Crystal record: HgSbO2 (R-3m)

HgSbO2 was derived from AuSbS2 (R-3m; itself made from MgO by substitution) by replacing Au by Hg, then replacing S by O.

We optimised the atoms and lattice with plane-wave PBE in Quantum ESPRESSO, keeping the symmetry. For comparison we relaxed it with the machine-learned potential SevenNet-0.

Computing times, on virtual CPUs of a shared server
Method | k-points | One run
PBE (Quantum ESPRESSO) | 12×12×12 | 2.4 min on 2 CPUs
r2SCAN (VASP) | 12×12×12 | not given
SevenNet-0 | n/a | under 1 s on 1 CPU
One run is the wall time to compute the 4-atom cell from scratch, at fixed geometry with those k-points, plus any analysis of its bands, orbitals and charges, which differs between methods.

An atom moved by 1.0 Å as the cell relaxed, so its bonds may not be those that it was built with. The cell's proportions changed by 54% as it relaxed. A machine-learned potential finds that this structure, once disturbed, distorts and gains at least 178 meV per atom. The density of states is a broadened average over interpolated bands, and can be 20% or more from the value at the Fermi level itself. The Fermi velocity is from interpolated bands, which at times puts it 10 to 20% too low.

Property | Method and value
Formation energy (eV/atom) | PBE gives −0.668, SevenNet-0 gives −0.758
Volume per atom (Å³) | PBE gives 22.61, SevenNet-0 gives 24.28
Bulk modulus (GPa) | SevenNet-0 gives 16
Density of states at E_F (states/eV per atom) | PBE gives 0.56
Shear modulus (GPa) | SevenNet-0 gives 9
Highest phonon at Γ (cm⁻¹) | SevenNet-0 gives 385
Mean Fermi velocity (10⁵ m/s) | PBE gives 2.5

It has no band gap in PBE, and the states at the Fermi level are mainly O p and Sb s. In VASP, PBE gives a formation energy of −0.727 eV/atom. Local-orbital PBEsol in the program CP2K disagrees on the volume per atom, giving 19.25 Å³.

At 0 K, local-orbital PBEsol in the program CP2K finds no imaginary vibration at the zone centre, though SevenNet-0 finds it unstable, with imaginary vibration in a supercell of 64 atoms (down to 491i cm⁻¹).

The crystal is trigonal (R-3m). Its primitive cell in fractional coordinates:
a, b, c = 3.417, 3.417, 9.158 Å; α, β, γ = 90°, 100.75°, 120°
O 0.4061 0.7031 0.1092
O 0.5939 0.2969 0.8908
Sb 0 0 0
Hg 0 0.5 0.5